Computed properties of PtAgCuAl (Pmmm)

The starting structure is that of Pt2CuAl (P4/mmm), with half of the Pt replaced by Ag in one ordered arrangement.

Method
PBEsol: plane-wave DFT (Quantum ESPRESSO), gave the structure
PET-MAD-S 1.6: machine-learned potential, relaxed for itself
SCAN: meta-GGA DFT (VASP), at the PBEsol geometry
LDA: plane-wave DFT (VASP), relaxed for itself

Computing times, on virtual CPUs of a shared server
Method | k-points | One run
PBEsol (Quantum ESPRESSO) | 10×9×9 | 2 min on 2 CPUs
LDA (VASP) | 10×9×9 | not given
SCAN (VASP) | 10×9×9 | not given
PET-MAD-S 1.6 | n/a | under 1 s on 1 CPU
One run is the wall time to compute the 4-atom cell from scratch, at fixed geometry with those k-points, plus any analysis of its bands, orbitals and charges, which differs between methods.

A machine-learned potential finds that this structure, once disturbed, distorts and gains at least 7 meV per atom. The Fermi velocity is from interpolated bands, which at times puts it 10 to 20% too low. The density of states is a broadened average over interpolated bands, and can be 20% or more from the value at the Fermi level itself. The k-mesh alone can make changes of about 3% in the density of states, so its trend here is hardly resolved.

Structure
Orthorhombic, Pmmm (No. 47), with a = 3.577 Å, b = 3.871 Å, c = 4.088 Å
Al 1a (0, 0, 0)
Cu 1g (0, 1/2, 1/2)
Ag 1d (1/2, 0, 1/2)
Pt 1f (1/2, 1/2, 0)

Properties
Property | PBEsol | PET-MAD-S 1.6 | SCAN | LDA
Formation energy (eV/atom) | −0.373 | −0.380 | n/a | −0.393
Volume per atom (Å³) | 14.15 | 14.43 | n/a | 13.86
Bulk modulus (GPa) | n/a | 144 | n/a | n/a
Density of states at E_F (states/eV per atom) | 0.37 | n/a | 0.34 | 0.37
Mean Fermi velocity (10⁵ m/s) | 7.0 | n/a | 7.6 | 7.0

It has no band gap in PBEsol.

Stability
At 0 K, PET-MAD-S 1.6 finds it unstable, with imaginary vibration in a supercell of 32 atoms (down to 48i cm⁻¹).